Computed properties of La2CuTiSe6 (Fm-3m)

La2CuTiSe6 was modelled from La2CuTiO6 (Fm-3m; itself made from La2CoTiO6 by substitution) by replacing O by Se.

Method
The geometry is from PBEsol (VASP, 520 eV cutoff) under symmetry constraints. Values from the machine-learned potential MACE-MPA-0 follow a separate relaxation.

Computing times, on virtual CPUs of a shared server
Method | k-points | One run
PBEsol (VASP) | 6×6×6 | 4.2 min on 1 CPU
MACE-MPA-0 | n/a | under 1 s on 1 CPU
One run is the wall time to compute the 10-atom cell from scratch, at fixed geometry with those k-points, plus any analysis of its bands, orbitals and charges, which differs between methods.

A machine-learned potential finds that this structure, once disturbed, distorts and gains at least 277 meV per atom. The density of states is a broadened average over interpolated bands, and can be 20% or more from the value at the Fermi level itself.

Structure
The crystal is cubic (Fm-3m). Its primitive cell in fractional coordinates:
a, b, c = 6.868, 6.868, 6.868 Å; α, β, γ = 60°, 60°, 60°
Se 0.2529 0.7471 0.2529
Se 0.2529 0.7471 0.7471
Se 0.7471 0.2529 0.7471
Se 0.7471 0.2529 0.2529
Se 0.7471 0.7471 0.2529
Se 0.2529 0.2529 0.7471
Ti 0 0 0
Cu 0.5 0.5 0.5
La 0.75 0.75 0.75
La 0.25 0.25 0.25

Stability
At 0 K, MACE-MPA-0 finds it unstable, with imaginary vibration at the zone centre (down to 100i cm⁻¹).

Properties
Method | Formation energy (eV/atom) | Volume per atom (Å³) | Density of states at E_F (states/eV per atom)
PBEsol | −1.087 | 22.91 | 0.33
MACE-MPA-0 | −1.086 | 23.85 | n/a

It has no band gap in PBEsol, and the states at the Fermi level are mainly Se p and Cu d. PBEsol in the program GPAW has no result, as it didn't converge within the allowed steps.